Computed properties of HfZrNb2Sn2 (I4mm)

The starting structure is a calculated one from the Open Quantum Materials Database.

r2SCAN: meta-GGA DFT (our DFT code), gave the structure
HSE06: hybrid DFT (our DFT code), at the r2SCAN geometry
PBEsol: plane-wave DFT (our DFT code), relaxed for itself
PET-OMat-S: machine-learned potential, relaxed for itself

Computing times, on virtual CPUs of a shared Intel Xeon server
Method | k-points | One run
r2SCAN (our DFT code) | 9×9×9 | 1.7 min on 2 CPUs
r2SCAN (VASP) | 9×9×9 | not given
PBEsol (our DFT code) | 9×9×9 | 2.1 min on 1 CPU
r2SCAN+SOC (our DFT code) | 9×9×9 | 4.6 min on 2 CPUs
HSE06 (our DFT code) | 9×9×9 | 3.1 min on 12 CPUs
PET-OMat-S | n/a | under 1 s on 1 CPU
PBEsol+DMFT (w2dynamics) | 8×8×8 | not given
One run is the wall time to compute the 6-atom cell from scratch, at fixed geometry with those k-points, plus any analysis of its bands, orbitals and charges, which differs between methods. DMFT's k-points and times are for primitive cells, which can have fewer atoms, and one run covers its bands and all the iterations of its loop.

HSE06 tends to make a metal's bands too wide and its moments too large, so a GGA is often nearer to measurement. The density of states is a broadened average over interpolated bands, and can be 20% or more from the value at the Fermi level itself.

Formation energy (eV/atom): r2SCAN gives −0.412, PBEsol gives −0.406, PET-OMat-S gives −0.346
Volume per atom (Å³): r2SCAN gives 21.05, PBEsol gives 20.48, PET-OMat-S gives 21.31
Bulk modulus (GPa): PBEsol gives 137, PET-OMat-S gives 123
Density of states at E_F (states/eV per atom): r2SCAN gives 0.49, HSE06 gives 0.38, PBEsol gives 0.55
Shear modulus (GPa): PBEsol gives 43, PET-OMat-S gives 38
Highest phonon at Γ (cm⁻¹): PBEsol gives 245, PET-OMat-S gives 230

It has no band gap in r2SCAN, and the states at the Fermi level are mainly Nb d and Zr d. It has none in HSE06 either. Dynamical mean-field theory (PBEsol+DMFT in w2dynamics; U = 3 eV and J = 0.48 eV on Nb d) describes the paramagnet at 600 K. Such results depend on U and J. The paramagnet is a Fermi liquid. It has a mass enhancement of 1.1 and no large unscreened d moment.

At 0 K, PBEsol finds no imaginary vibration at the zone centre.

data_HfZrNb2Sn2
_symmetry_space_group_name_H-M 'I4mm'
_symmetry_Int_Tables_number 107
_cell_length_a 4.046
_cell_length_b 4.046
_cell_length_c 15.432
_cell_angle_alpha 90
_cell_angle_beta 90
_cell_angle_gamma 90
loop_
_atom_site_label
_atom_site_fract_x
_atom_site_fract_y
_atom_site_fract_z
Zr1 0 0 0.6566
Nb1 0 0.5 0.3296
Sn1 0 0 0.4668
Sn2 0 0 0.1914
Hf1 0 0 0.0003